Computed properties of HfWO5 (Cc)

This crystal was modelled from TiWO5 (Cc; itself made from Nb2O5 by substitution) by replacing Ti by Hf.

VASP relaxed the cell in PBE, with PBE PAW potentials (O, Hf_pv, W_sv), a 520 eV cutoff, Gaussian smearing of 0.02 eV. That geometry also served for the hybrid HSEsol (VASP). A copy was also relaxed with the machine-learned potential SevenNet-l3i5.

Computing times, on virtual CPUs of a shared server
Method | k-points | One run
PBE (VASP) | 6×6×5 | 3.3 min on 8 CPUs
HSEsol (VASP) | 3×3×3 | 14 min on 16 CPUs
SevenNet-l3i5 | n/a | 1.4 s on 1 CPU
One run is the wall time to compute the 14-atom cell from scratch, at fixed geometry with those k-points, plus any analysis of its bands, orbitals and charges, which differs between methods.

Spin-orbit coupling is left out of the properties listed below, though the crystal holds W.

data_HfWO5
_symmetry_space_group_name_H-M 'Cc'
_symmetry_Int_Tables_number 9
_cell_length_a 13.131
_cell_length_b 4.943
_cell_length_c 5.686
_cell_angle_alpha 90
_cell_angle_beta 105.08
_cell_angle_gamma 90
loop_
_atom_site_label
_atom_site_fract_x
_atom_site_fract_y
_atom_site_fract_z
O1 0.2179 0.0847 0.627
O2 0.3033 0.442 0.38
O3 0.4867 0.6202 0.2501
O4 0.112 0.5793 0.4505
O5 0.3911 0.0518 0.0201
Hf1 0.1349 0.2585 0.269
W1 0.3541 0.7457 0.2534

Hf has 6 O at 1.93 to 2.32 Å; W has 6 O at 1.78 to 2.25 Å.

Property | Method and value
Band gap (eV) | PBE gives 2.25, HSEsol gives 3.44
Formation energy (eV/atom) | PBE gives −2.670
Volume per atom (Å³) | PBE gives 12.73, SevenNet-l3i5 gives 12.74
Bulk modulus (GPa) | SevenNet-l3i5 gives 97

In PBE the gap is nearly direct; the valence edge is mainly O p; the conduction edge is mainly W d and O p.

At 0 K, SevenNet-l3i5 finds no imaginary vibration in a supercell of 28 atoms.